Computed properties of TaNbGe (P-62m)

This crystal was modelled from TaCrGe (P-62m) by replacing Cr by Nb.

Method
Our DFT code relaxed the cell in PBEsol, with our DFT code's soft PAW datasets, plane waves to 420 eV, Gaussian smearing of 0.1 eV. A copy was also relaxed with the hybrid HSE06 (our DFT code), the machine-learned potential PET-OMat-S and r2SCAN (GPAW).

Computing times, on virtual CPUs of a shared AMD EPYC server
Method | k-points | One run
PBEsol (our DFT code) | 6×6×10 | 48 s on 1 CPU
MS-B86bl (VASP) | 6×6×10 | not given
r2SCAN (GPAW) | 6×6×10 | not given
HSE06 (our DFT code) | 6×6×10 | 64 s on 8 CPUs
PET-OMat-S | n/a | under 1 s on 1 CPU
PBEsol+DMFT (w2dynamics) | 12×6×6 | not given
One run is the wall time to compute the 9-atom cell from scratch, at fixed geometry with those k-points, plus any analysis of its bands, orbitals and charges, which differs between methods. DMFT's k-points and times are for primitive cells, which can have fewer atoms, and one run covers its bands and all the iterations of its loop.

HSE06 tends to make a metal's bands too wide and its moments too large, so a GGA is often nearer to measurement. The density of states is a broadened average over interpolated bands, and can be 20% or more from the value at the Fermi level itself.

Structure
The crystal is hexagonal, P-62m (No. 189), with a = 7.143 Å, c = 3.390 Å. Its sites are Nb 3g (0, 0.7343, 1/2); Ge 1a (0, 0, 0), 2d (1/3, 2/3, 1/2); Ta 3f (0, 0.4012, 0).

Properties
Property | Method and value
Formation energy (eV/atom) | PBEsol gives −0.330, HSE06 gives −0.379, PET-OMat-S gives −0.316, r2SCAN gives −0.326
Volume per atom (Å³) | PBEsol gives 16.64, HSE06 gives 16.85, PET-OMat-S gives 17.25, r2SCAN gives 16.98
Bulk modulus (GPa) | PET-OMat-S gives 187
Density of states at E_F (states/eV per atom) | PBEsol gives 0.92, HSE06 gives 0.74, r2SCAN gives 0.89

It has no band gap in PBEsol, and the states at the Fermi level are mainly Nb d and Ta d. It has none in HSE06 either. Dynamical mean-field theory (PBEsol+DMFT in w2dynamics; U = 3 eV and J = 0.48 eV on Nb d) describes the paramagnet at 600 K. Such results depend on U and J. The paramagnet is a Fermi liquid. It has a mass enhancement of 1.1 and no large unscreened d moment.

Stability
At 0 K, PET-OMat-S finds it unstable, with imaginary vibration at the zone centre (down to 46i cm⁻¹).